Relaxed structures: IrGaGe2

Films of IrGaGe2 with (110) faces were cut to different thicknesses. Each has the bulk's composition, and bare surfaces. Indices refer to the conventional cell of the ordered crystal (Cmcm). The in-plane lattice was held at the bulk's, and all atoms relaxed.

IrGaGe2 (Cmcm), relaxed in PBEsol:
{"group": "Cmcm", "cell": {"a": 3.92, "b": 8.565, "c": 7.792}, "sites": [["Ga", "4c", 0, 0.084, 0.25], ["Ge", "8f", 0, 0.3607, 0.045], ["Ir", "4c", 0, 0.2094, 0.75]]}

IrGaGe2 (Cmcm), relaxed in r2SCAN+SOC:
{"group": "Cmcm", "cell": {"a": 3.926, "b": 8.565, "c": 7.858}, "sites": [["Ga", "4c", 0, 0.0852, 0.25], ["Ge", "8f", 0, 0.3606, 0.0448], ["Ir", "4c", 0, 0.2085, 0.75]]}

The (110) surface of IrGaGe2 (Cmcm), 3.6 Å film, relaxed in r2SCAN:
8
Lattice="7.8657 0 0 0 4.7112 0 0 0 15.9673" pbc="T T F"
Ga 5.899 0.8 6.275
Ir 5.899 3.2 7.197
Ge 0.149 1.98 7.62
Ge 3.784 1.98 7.62
Ge 4.082 4.365 8.347
Ge 7.717 4.365 8.347
Ir 1.966 3.145 8.771
Ga 1.966 0.834 9.692

The (110) surface of IrGaGe2 (Cmcm), 3.6 Å film, relaxed in PBEsol:
8
Lattice="7.7918 0 0 0 4.7098 0 0 0 15.9673" pbc="T T F"
Ga 5.844 0.791 6.264
Ir 5.844 3.194 7.178
Ge 0.165 1.976 7.598
Ge 3.731 1.976 7.598
Ge 4.061 4.368 8.369
Ge 7.627 4.368 8.369
Ir 1.948 3.15 8.79
Ga 1.948 0.842 9.704

The (110) surface of IrGaGe2 (Cmcm), 3.6 Å film, relaxed in r2SCAN+SOC:
8
Lattice="7.8574 0 0 0 4.7108 0 0 0 15.9673" pbc="T T F"
Ga 5.893 0.798 6.273
Ir 5.893 3.198 7.193
Ge 0.151 1.979 7.617
Ge 3.778 1.979 7.617
Ge 4.08 4.366 8.35
Ge 7.706 4.366 8.35
Ir 1.964 3.147 8.775
Ga 1.964 0.836 9.694

The (110) surface of IrGaGe2 (Cmcm), 7.1 Å film, relaxed in r2SCAN:
16
Lattice="7.8657 0 0 0 4.7112 0 0 0 19.5336" pbc="T T F"
Ga 5.899 0.221 6.765
Ge 4.174 2.099 7.303
Ge 7.624 2.099 7.303
Ir 1.966 3.057 7.433
Ge 0.399 4.563 8.564
Ge 3.534 4.563 8.564
Ir 5.899 3.278 8.781
Ga 1.966 2.247 9.728
Ga 5.899 1.021 9.805
Ir 1.966 4.702 10.752
Ge 4.332 3.416 10.969
Ge 7.467 3.416 10.969
Ir 5.899 0.211 12.101
Ge 0.241 1.17 12.231
Ge 3.692 1.17 12.231
Ga 1.966 3.047 12.769

The (110) surface of IrGaGe2 (Cmcm), 7.1 Å film, relaxed in PBEsol:
16
Lattice="7.7918 0 0 0 4.7098 0 0 0 19.5336" pbc="T T F"
Ga 5.844 0.184 6.785
Ge 4.154 2.117 7.295
Ge 7.534 2.117 7.295
Ir 1.948 3.071 7.411
Ge 0.399 4.581 8.555
Ge 3.496 4.581 8.555
Ir 5.844 3.282 8.812
Ga 1.948 2.248 9.709
Ga 5.844 1.019 9.824
Ir 1.948 4.695 10.721
Ge 4.295 3.396 10.979
Ge 7.392 3.396 10.979
Ir 5.844 0.197 12.123
Ge 0.258 1.151 12.239
Ge 3.638 1.151 12.239
Ga 1.948 3.083 12.749

The (110) surface of IrGaGe2 (Cmcm), 7.1 Å film, relaxed in r2SCAN+SOC:
16
Lattice="7.8574 0 0 0 4.7108 0 0 0 19.5336" pbc="T T F"
Ga 5.893 0.232 6.752
Ge 4.169 2.102 7.306
Ge 7.617 2.102 7.306
Ir 1.964 3.054 7.444
Ge 0.399 4.568 8.565
Ge 3.53 4.568 8.565
Ir 5.893 3.294 8.775
Ga 1.964 2.232 9.737
Ga 5.893 1.036 9.797
Ir 1.964 4.685 10.759
Ge 4.327 3.411 10.969
Ge 7.459 3.411 10.969
Ir 5.893 0.214 12.09
Ge 0.24 1.166 12.228
Ge 3.688 1.166 12.228
Ga 1.964 3.036 12.782

The (110) surface of IrGaGe2 (Cmcm), 10.7 Å film, relaxed in r2SCAN:
24
Lattice="7.8657 0 0 0 4.7112 0 0 0 23.0999" pbc="T T F"
Ga 5.899 0.226 6.852
Ge 4.175 2.156 7.326
Ge 7.623 2.156 7.326
Ir 1.966 3.142 7.435
Ge 0.38 4.654 8.514
Ge 3.553 4.654 8.514
Ir 5.899 3.288 8.896
Ga 1.966 2.292 9.694
Ga 5.899 1.018 9.933
Ir 1.966 0.012 10.697
Ge 4.268 3.539 10.974
Ge 7.53 3.539 10.974
Ge 0.335 1.364 12.126
Ge 3.597 1.364 12.126
Ir 5.899 0.179 12.403
Ga 1.966 3.885 13.167
Ga 5.899 2.611 13.406
Ir 1.966 1.615 14.204
Ge 4.313 0.249 14.586
Ge 7.486 0.249 14.586
Ir 5.899 1.761 15.664
Ge 0.243 2.746 15.774
Ge 3.69 2.746 15.774
Ga 1.966 4.676 16.248

The (110) surface of IrGaGe2 (Cmcm), 10.7 Å film, relaxed in PBEsol:
24
Lattice="7.7918 0 0 0 4.7098 0 0 0 23.0999" pbc="T T F"
Ga 5.844 0.2 6.848
Ge 4.162 2.196 7.323
Ge 7.526 2.196 7.323
Ir 1.948 3.16 7.433
Ge 0.381 4.69 8.504
Ge 3.515 4.69 8.504
Ir 5.844 3.315 8.929
Ga 1.948 2.294 9.687
Ga 5.844 1.04 9.947
Ir 1.948 0.008 10.681
Ge 4.233 3.536 10.979
Ge 7.455 3.536 10.979
Ge 0.337 1.366 12.121
Ge 3.559 1.366 12.121
Ir 5.844 0.183 12.419
Ga 1.948 3.861 13.153
Ga 5.844 2.607 13.413
Ir 1.948 1.586 14.171
Ge 4.277 0.211 14.596
Ge 7.41 0.211 14.596
Ir 5.844 1.742 15.667
Ge 0.266 2.705 15.776
Ge 3.63 2.705 15.776
Ga 1.948 4.701 16.252

The (110) surface of IrGaGe2 (Cmcm), 10.7 Å film, relaxed in r2SCAN+SOC:
24
Lattice="7.8574 0 0 0 4.7108 0 0 0 23.0999" pbc="T T F"
Ga 5.893 0.229 6.839
Ge 4.17 2.161 7.326
Ge 7.616 2.161 7.326
Ir 1.964 3.148 7.435
Ge 0.377 4.658 8.512
Ge 3.551 4.658 8.512
Ir 5.893 3.297 8.896
Ga 1.964 2.286 9.69
Ga 5.893 1.025 9.934
Ir 1.964 0.009 10.696
Ge 4.265 3.539 10.975
Ge 7.521 3.539 10.975
Ge 0.336 1.363 12.125
Ge 3.592 1.363 12.125
Ir 5.893 0.182 12.404
Ga 1.964 3.877 13.166
Ga 5.893 2.616 13.41
Ir 1.964 1.605 14.204
Ge 4.306 0.244 14.588
Ge 7.48 0.244 14.588
Ir 5.893 1.754 15.665
Ge 0.241 2.741 15.774
Ge 3.688 2.741 15.774
Ga 1.964 4.673 16.261
